Crystal record: YNiAs (Cmcm)

YNiAs was modelled from YPdAs (Pnma) by replacing Pd by Ni.

Method
VASP relaxed the cell in PBEsol, with PBE PAW potentials (Ni, As, Y_sv), a 450 eV cutoff, Gaussian smearing of 0.1 eV. A copy was also relaxed with the machine-learned potential SevenNet-l3i5 and r2SCAN (VASP).

Computing times, on virtual CPUs of a shared Intel Xeon server
Method | k-points | One run
PBEsol (VASP) | 5×8×4 | not given
r2SCAN (VASP) | 5×8×4 | not given
HSE06 (VASP) | 3×4×2 | not given
SevenNet-l3i5 | n/a | under 1 s on 1 CPU
PBEsol+DMFT (w2dynamics) | 10×10×4 | 6.9 min on 8 CPUs
One run is the wall time to compute the 12-atom cell from scratch, at fixed geometry with those k-points, plus any analysis of its bands, orbitals and charges, which differs between methods. DMFT's k-points and times are for primitive cells, which can have fewer atoms, and one run covers its bands and all the iterations of its loop.

An atom moved by 0.8 Å as the cell relaxed, so its bonds may not be those that it was built with. The cell's proportions changed by 24% as it relaxed. To within 0.02 Å, the relaxed crystal has the higher symmetry P63/mmc. In a test of crystals so near a higher symmetry, about one in twenty had stopped over 1 meV per atom short of its minimum. The properties listed below are for a state with no moment on Ni. The density of states is a broadened average over interpolated bands, and can be 20% or more from the value at the Fermi level itself.

Structure
{"space_group": "Cmcm (No. 63)", "abc_angstrom": [4.002, 6.945, 7.626], "angles": [90, 90, 90], "sites": [["As", "4c", 0, 0.6669, 0.25], ["Y", "4a", 0, 0, 0], ["Ni", "4c", 0, 0.3338, 0.25]]}

Properties
Property | PBEsol | SevenNet-l3i5 | r2SCAN
Formation energy (eV/atom) | −1.113 | −1.075 | −1.190
Volume per atom (Å³) | 17.66 | 18.55 | 18.12
Bulk modulus (GPa) | n/a | 109 | n/a
Density of states within 0.4 eV of E_F (states/eV per atom) | 0.45 | n/a | 0.41

It has no band gap in PBEsol, and the states at the Fermi level are mainly Y d and Ni d. Dynamical mean-field theory (PBEsol+DMFT in w2dynamics; U = 8.5 eV and J = 0.93 eV on Ni d; a static U of 2 eV on As p) describes the paramagnet at 600 K. Such results depend on U and J, and some true Mott insulators stay metals. The paramagnet is a Fermi liquid. It has a mass enhancement of 1.1 and no large unscreened d moment.

Stability
At 0 K, SevenNet-l3i5 finds no imaginary vibration in a supercell of 24 atoms.